ZrAuCu2Ni2 (Imm2)

This crystal was modelled from ZrAuCu4 (F-43m) by replacing 50% of the Cu by Ni in an ordered pattern.

Method
VASP relaxed the cell in r2SCAN, with PBE PAW potentials (Ni, Cu, Zr_sv, Au), a 500 eV cutoff, Gaussian smearing of 0.1 eV. A copy was also relaxed with the machine-learned potential SevenNet-0.

Computing times, on virtual CPUs of a shared Intel Xeon server
Method | k-points | One run
r2SCAN (VASP) | 9×9×9 | not given
r2SCAN (GPAW) | 9×9×9 | 4.5 min on 8 CPUs
LAK (VASP) | 9×9×9 | not given
HLE17 (VASP) | 9×9×9 | not given
SevenNet-0 | n/a | under 1 s on 1 CPU
One run is the wall time to compute the 6-atom cell from scratch, at fixed geometry with those k-points, plus any analysis of its bands, orbitals and charges, which differs between methods.

The properties listed below are for a state with no moment on Ni. The density of states is a broadened average over interpolated bands, and can be 20% or more from the value at the Fermi level itself. A review of the runs doubts the density of states, as the average over energy may be far from the value at the Fermi level itself, and can even change the other way.

Structure
The crystal is orthorhombic (Imm2). Its primitive cell in extended XYZ format, in Å:
6
Lattice="0 3.4492 3.4492 3.4013 0.011 3.4382 3.4013 3.4382 0.011" pbc="T T T"
Cu 4.239 2.596 4.302
Cu 4.239 4.302 2.596
Ni 2.54 2.589 2.589
Ni 2.54 4.31 4.31
Zr 0.034 3.449 3.449
Au 5.114 5.174 5.174

Properties
Formation energy (eV/atom): r2SCAN gives −0.359, SevenNet-0 gives −0.353
Volume per atom (Å³): r2SCAN gives 13.40, SevenNet-0 gives 13.79
Bulk modulus (GPa): SevenNet-0 gives 154
Density of states within 0.4 eV of E_F (states/eV per atom): r2SCAN gives 0.53

It has no band gap in r2SCAN.

Stability
At 0 K, SevenNet-0 finds no imaginary vibration in a supercell of 48 atoms. Its r2SCAN energy of mixing from ZrAuCu4 and ZrAuNi4 in the F-43m structure is +6 meV/atom.